Magnetic moments of LuEr2Mn2Si3 (Cmcm)

The starting structure is that of Lu3Ru2Ge3 (Cmcm), with the Lu on one of its sites replaced by Er, Ru replaced by Mn, and Ge replaced by Si.

VASP relaxed the atoms and the lattice in PBE, with PBE PAW potentials (Si, Mn_pv, Er_3, Lu_3), a 520 eV cutoff, Gaussian smearing of 0.1 eV and 7×7×2 k-points along the computed cell's own vectors. The spins are collinear and spin–orbit coupling is left out, so no moment has an orbital part. An atom's moment is the part within a sphere round it, so the atoms' moments needn't add up to the cell's. In a test, such moments on V to Ni lay typically 0.2 to 0.4 μB from measured ordered moments. In a test, a search of spin orders like the one below ended with antiparallel spins for three in four known antiferromagnets, and with parallel ones for seven in eight ferromagnets.

Computing times, on virtual CPUs of a shared server
Method | k-points | Work | Runs | Total CPU time
PBE (VASP) | 7×7×2 | 1 cell of 16 atoms, relaxed | 8 | 7.3 h
A total includes any relaxation, mostly from another method's geometry, and further runs for band edges, spin states, other properties or references, whose cells and meshes can differ.

The 4f electrons of Er are frozen in the core, as in Er³⁺, so no computed moment includes theirs. By Hund's rules the free ion has 9 μB, from spin and orbit together, and a crystal's field can lower that. The PBE formation energy is against the pure elements, each relaxed by the same method, and has no fitted corrections. In a test on known compounds, such values lay typically 0.05 eV per atom from measured enthalpies, and over 0.18 in one case of ten. It doesn't show whether the crystal is stable against other compounds.

Property | Method and value
Net spin moment of the 16-atom cell, without the 4f electrons of Er | PBE gives 0.00 μB
Formation energy | PBE gives −0.642 eV/atom
Volume | PBE gives 18.50 Å³ per atom

In PBE the state given has antiparallel spins that cancel, and no gap or one of under 0.1 eV. Its spins started with sizes of 4 μB on Mn. The crystal was first relaxed from a start with parallel spins, and two other patterns of signs were then tried at that geometry. The lower lay 36 meV per atom of Mn below the first state, so it was relaxed in its turn and is the one given. The first had parallel spins, with a net moment of 8.10 μB for this cell. An order that wasn't tried may lie lower. The relaxation kept the symmetry of the atoms and their starting spins. Any distortions of under 0.02 Å were then averaged out.

The crystal is orthorhombic (Cmcm). Its 16-atom cell in JSON:
{"lattice_angstrom": [[2.0546, -5.3023, 0.0], [2.0546, 5.3023, 0.0], [0.0, 0.0, 13.5829]], "species": ["Si", "Si", "Si", "Si", "Si", "Si", "Mn", "Mn", "Mn", "Mn", "Er", "Er", "Er", "Er", "Lu", "Lu"], "fractional": [[0.6121, 0.3879, 0.9611], [0.3879, 0.6121, 0.0389], [0.6121, 0.3879, 0.5389], [0.3879, 0.6121, 0.4611], [0.3296, 0.6704, 0.75], [0.6704, 0.3296, 0.25], [0.7836, 0.2164, 0.4173], [0.2164, 0.7836, 0.5827], [0.7836, 0.2164, 0.0827], [0.2164, 0.7836, 0.9173], [0.9253, 0.0747, 0.8848], [0.0747, 0.9253, 0.1152], [0.9253, 0.0747, 0.6152], [0.0747, 0.9253, 0.3848], [0.6405, 0.3595, 0.75], [0.3595, 0.6405, 0.25]]}

Spin moments in μB, without the 4f electrons of Er, in the same order of atoms:
PBE: 0.00 0.00 0.00 0.00 0.00 0.00 2.59 −2.59 −2.59 2.59 −0.05 0.05 0.05 −0.05 0.00 0.00